Relaxed structures: SrCaW2O8

In SrCaW2O8, one W atom in 4 (site 1 of 2) was replaced by V or Ta. All runs used one cell of 24 atoms, in which the atoms and the lattice relaxed.

SrCaW2O8 (I-4), relaxed in PBE (VASP):
{"group": "I-4", "cell": {"a": 5.411, "c": 11.829}, "sites": [["Ca", "2d", 0, 0.5, 0.75], ["O", "8g", 0.1373, 0.2413, 0.5852], ["O", "8g", 0.1506, 0.7376, 0.1677], ["Sr", "2a", 0, 0, 0], ["W", "2b", 0, 0, 0.5], ["W", "2c", 0, 0.5, 0.25]]}

V substituting for W (site 1 of 2) in SrCaW2O8 (I-4), 1 in 4, spin-polarized, relaxed in PBE (VASP):
24
Lattice="-2.6897 2.6884 5.9258 2.6897 -2.6884 5.9258 5.3895 5.3868 0" pbc="T T T"
O 1.346 0.708 0.971
O 4.08 4.676 1.034
W 5.387 2.696 2.968
Ca 2.697 5.384 2.996
O 0.799 1.453 3.87
O 4.593 3.986 3.951
O 1.987 -1.396 4.894
O 3.397 1.401 4.894
O 1.981 4.051 4.958
O 3.414 6.718 4.958
Sr 0.036 0.009 5.926
Sr 5.348 -0.004 5.926
W 2.685 2.708 5.929
W 2.71 8.06 5.929
O 1.349 1.986 6.897
O 4.004 3.404 6.96
O 1.403 4.591 7.916
O 3.991 6.178 7.916
O 1.458 -0.799 7.959
O 3.927 0.804 7.959
V 2.692 0.003 8.878
Ca 0.003 2.691 8.857
O 1.896 1.241 9.795
O 3.491 4.094 9.876

V substituting for W (site 1 of 2) in SrCaW2O8 (I-4), 1 in 4, spin-polarized, relaxed in PBEsol (SIESTA):
24
Lattice="-2.6394 2.6459 5.768 2.6394 -2.6459 5.768 5.2728 5.2859 0" pbc="T T T"
O 1.311 0.722 0.976
O 3.989 4.541 1.024
V -0.001 2.644 2.886
W 5.274 2.641 2.888
Ca 2.635 5.287 2.899
O 0.829 1.441 3.81
O 4.447 3.899 3.869
O 1.908 -1.383 4.735
O 3.368 1.38 4.735
O 1.895 3.983 4.795
O 3.374 6.592 4.795
Sr 0.046 0.004 5.77
Sr 5.229 -0.007 5.77
W 2.626 2.665 5.764
W 2.644 7.91 5.764
O 1.326 1.921 6.744
O 3.92 3.388 6.792
O 1.445 -0.83 7.724
O 3.831 0.827 7.724
O 1.379 4.46 7.676
O 3.891 6.114 7.676
Ca -0.001 2.644 8.633
O 1.808 1.201 9.578
O 3.462 4.03 9.637

Ta substituting for W (site 1 of 2) in SrCaW2O8 (I-4), 1 in 4, spin-polarized, relaxed in PBE (VASP):
24
Lattice="-2.7088 2.7123 5.891 2.7088 -2.7123 5.891 5.4107 5.4176 0" pbc="T T T"
W 0.017 0.018 0.001
O 1.294 0.782 1.033
O 4.135 4.649 0.99
Ca 2.707 -0.002 2.976
Ta -0.002 2.711 2.953
O 4.581 3.983 3.911
O 0.893 1.389 3.951
O 1.946 -1.415 4.88
O 3.468 1.411 4.88
O 1.922 3.984 4.882
O 3.486 6.855 4.882
Sr 0.014 -0.009 5.893
Sr 5.4 0.005 5.893
W 2.689 2.691 5.892
O 1.412 1.927 6.924
O 3.981 3.477 6.881
O 1.389 -0.898 7.848
O 4.025 0.895 7.848
O 1.429 4.588 7.853
O 3.978 6.25 7.853
Ca 5.412 2.707 8.797
W 2.704 5.419 8.828
O 1.812 1.319 9.842
O 3.535 4.143 9.802

Ta substituting for W (site 1 of 2) in SrCaW2O8 (I-4), 1 in 4, spin-polarized, relaxed in PBEsol (SIESTA):
24
Lattice="-2.6585 2.6665 5.7156 2.6585 -2.6665 5.7156 5.3042 5.3202 0" pbc="T T T"
O 1.264 0.806 1.037
O 4.07 4.521 0.984
Ca 2.655 -0.003 2.887
Ta -0.003 2.663 2.874
O 4.451 3.913 3.817
O 0.936 1.399 3.882
O 1.849 -1.404 4.697
O 3.462 1.397 4.697
O 1.844 3.909 4.702
O 3.454 6.737 4.702
W 2.677 -2.642 5.708
Sr 0.012 -0.007 5.719
Sr 5.298 0.001 5.719
W 2.634 2.636 5.708
O 3.887 3.459 6.7
O 1.388 1.854 6.753
O 1.393 -0.935 7.579
O 3.918 0.929 7.579
O 1.4 4.471 7.597
O 3.898 6.176 7.597
Ca 5.307 2.657 8.537
W 2.649 5.323 8.57
O 3.506 4.068 9.533
O 1.716 1.261 9.598
